Trigonal CdBe5S5Se from first principles

This crystal was modelled from CdZn5S5Se (P3m1; itself made from ZnS by substitution) by replacing Zn by Be.

Our DFT code relaxed the cell in r2SCAN, with our DFT code's soft PAW datasets, plane waves to 500 eV, Gaussian smearing of 0.02 eV. A copy was also relaxed with the hybrid HSE06 (VASP) and PBEsol (our DFT code).

Computing times, on virtual CPUs of a shared AMD EPYC server
Method | k-points | One run
r2SCAN (our DFT code) | 9×9×2 | 35 s on 1 CPU
PBEsol (our DFT code) | 9×9×2 | 30 s on 1 CPU
r2SCAN+D3(BJ) (our DFT code) | 9×9×2 | 22 s on 1 CPU
r2SCAN-L (VASP) | 9×9×2 | not given
HSE06 (VASP) | 4×4×1 | not given
HSEsol (VASP) | 4×4×1 | not given
One run is the wall time to compute the 12-atom cell from scratch, at fixed geometry with those k-points, plus any analysis of its bands, orbitals and charges, which differs between methods. Semilocal runs correct the energies, forces and stresses of HSE06 (VASP) and HSEsol (VASP) for a coarse k-mesh, and a single run's time leaves them out.

The formation energy's elemental references include the S8 molecule. The HSE06 k-mesh is coarse, which can put its gap about 0.05 eV off.

The crystal is trigonal (P3m1). Its primitive cell in extended XYZ format, in Å:
12
Lattice="3.5682 0 0 -1.7841 3.0902 0 0 0 17.9208" pbc="T T T"
S 1.784 1.03 8.434
S 1.784 1.03 14.004
S 0 2.06 5.667
S 0 0 11.228
S 0 0 1.841
Be 0 2.06 14.675
Be 1.784 1.03 6.338
Be 1.784 1.03 11.91
Be 0 0 9.123
Be 0 0 17.684
Se 0 2.06 16.896
Cd 0 2.06 3.167

Cd has 4 S at 2.45 to 2.50 Å.

Property | Method and value
Band gap (eV) | r2SCAN gives 2.30, HSE06 gives 2.86, PBEsol gives 1.83
Formation energy (eV/atom) | r2SCAN gives −1.039, HSE06 gives −0.976, PBEsol gives −0.907
Volume per atom (Å³) | r2SCAN gives 16.47, HSE06 gives 16.33, PBEsol gives 16.11
Mean static permittivity | r2SCAN gives 7.9, PBEsol gives 8.1
Bulk modulus (GPa) | PBEsol gives 84
Harmonic-mean electron mass (m_e) | r2SCAN gives 0.850

In r2SCAN the valence edge is mainly S p. The hybrid HSEsol in the program VASP disagrees on the harmonic-mean electron mass, giving 0.632 m_e.

At 0 K, r2SCAN finds no imaginary vibration at the zone centre.